Crystal record: MoMnIrNi (Pmmm)

MoMnIrNi was built from VMnIrNi (Pmmm) by replacing V by Mo.

How was it computed?
We optimised the atoms and lattice with plane-wave r2SCAN in our DFT code, keeping the symmetry. We then ran all-electron LDA (FLEUR) on the result. For comparison we relaxed it with the machine-learned potential MACE-MPA-0.

Computing times, on virtual CPUs of a shared AMD EPYC server
Method | k-points | One run
r2SCAN (our DFT code) | 10×10×10 | 89 s on 1 CPU
LDA (FLEUR) | 10×10×10 | not given
r2SCAN-L (VASP) | 10×10×10 | not given
r2SCAN+rVV10 (our DFT code) | 10×10×10 | 70 s on 1 CPU
MACE-MPA-0 | n/a | under 1 s on 1 CPU
PBEsol+DMFT (w2dynamics) | 12×12×12 | not given
One run is the wall time to compute the 4-atom cell from scratch, at fixed geometry with those k-points, plus any analysis of its bands, orbitals and charges, which differs between methods. DMFT's k-points and times are for primitive cells, which can have fewer atoms, and one run covers its bands and all the iterations of its loop.

r2SCAN tends to overstate a metal's moments. The formation energy's elemental references include antiferromagnetic fcc Mn. Bulk MoMnIrNi was computed with parallel spins. At its relaxed geometry under PBEsol, the lower of two antiparallel starts ends about 35 meV per magnetic atom higher, and no other order was tried. That test may not hold for r2SCAN, which finds much larger moments.

Where are the atoms?
{"space_group": "Pmmm (No. 47)", "abc_angstrom": [3.726, 3.747, 3.784], "angles": [90, 90, 90], "sites": [["Mo", "1a", 0, 0, 0], ["Mn", "1f", 0.5, 0.5, 0], ["Ni", "1d", 0.5, 0, 0.5], ["Ir", "1g", 0, 0.5, 0.5]]}

What does the calculation predict?
Property | Method and value
Formation energy (eV/atom) | MACE-MPA-0 gives −0.165
Spin moment per atom (μB) | LDA gives 0.36
Volume per atom (Å³) | MACE-MPA-0 gives 13.16
Bulk modulus (GPa) | MACE-MPA-0 gives 238

The hybrid HSE06 in our DFT code has no result, as its electronic state failed the program's own checks. The hybrid HSEsol in our DFT code has no result, as its electronic state failed the program's own checks. Dynamical mean-field theory (PBEsol+DMFT in w2dynamics; U = 6 eV and J = 0.76 eV on Mn d; U = 3.2 eV and J = 0.53 eV on Mo d; U = 8.5 eV and J = 0.93 eV on Ni d) describes the paramagnet at 600 K. Such results depend on U and J. The paramagnet is a metal whose quasiparticles are damped, so its mass enhancement is rough. It has a mass enhancement of 2.9 and unscreened d moments of up to 1.8 μB.

What is known of its stability?
At 0 K, r2SCAN finds no imaginary vibration at the zone centre.